Relaxed structures: TiTaRu2Al2

The amount of Co in TiTaRu2Al2 was varied, by putting it in place of one Ru atom (next to 4 Al and 4 Ti) in cells of 24 and 12 atoms. In each cell the atoms and the lattice relaxed.

Co substituting for Ru (next to 4 Al and 4 Ti) in TiTaRu2Al2 (Pmm2), 12.5% Co, relaxed in PBEsol (VASP):
24
Lattice="-3.0901 4.3005 0 -3.0901 -4.3005 0 3.0901 0 13.2011" pbc="T T T"
Al -3.09 -2.15 0.054
Co -4.635 0 0.104
Ru -1.545 0 0.059
Al -3.09 2.15 0.054
Ti -3.106 0 2.042
Ti 0.016 0 2.042
Ru -1.545 -2.158 2.18
Ru -1.545 2.158 2.18
Ru -3.09 -2.15 4.381
Ta -4.635 0 4.402
Ta -1.545 0 4.398
Ru -3.09 2.15 4.381
Al -1.545 -2.154 6.52
Al -1.545 2.154 6.52
Ru -3.087 0 6.553
Ru -0.003 0 6.553
Al 0 -2.15 8.76
Ta -1.545 0 8.847
Al 0 2.15 8.76
Ta 1.545 0 8.878
Al -1.545 -2.168 10.983
Al -1.545 2.168 10.983
Ti -3.071 0 11.189
Ti -0.019 0 11.189

Co substituting for Ru (next to 4 Al and 4 Ti) in TiTaRu2Al2 (Pmm2), 25% Co, relaxed in PBEsol (VASP):
12
Lattice="3.0987 0 0 0 4.2782 0 0 0 13.1143" pbc="T T T"
Al 0 2.139 0.039
Co 1.549 0 0.112
Ti 0 0 1.989
Ru 1.549 2.139 2.136
Ta 1.549 0 4.359
Ru 0 2.139 4.35
Ru 0 0 6.534
Al 1.549 2.139 6.455
Al 0 2.139 8.648
Ta 1.549 0 8.866
Al 1.549 2.139 10.881
Ti 0 0 11.203
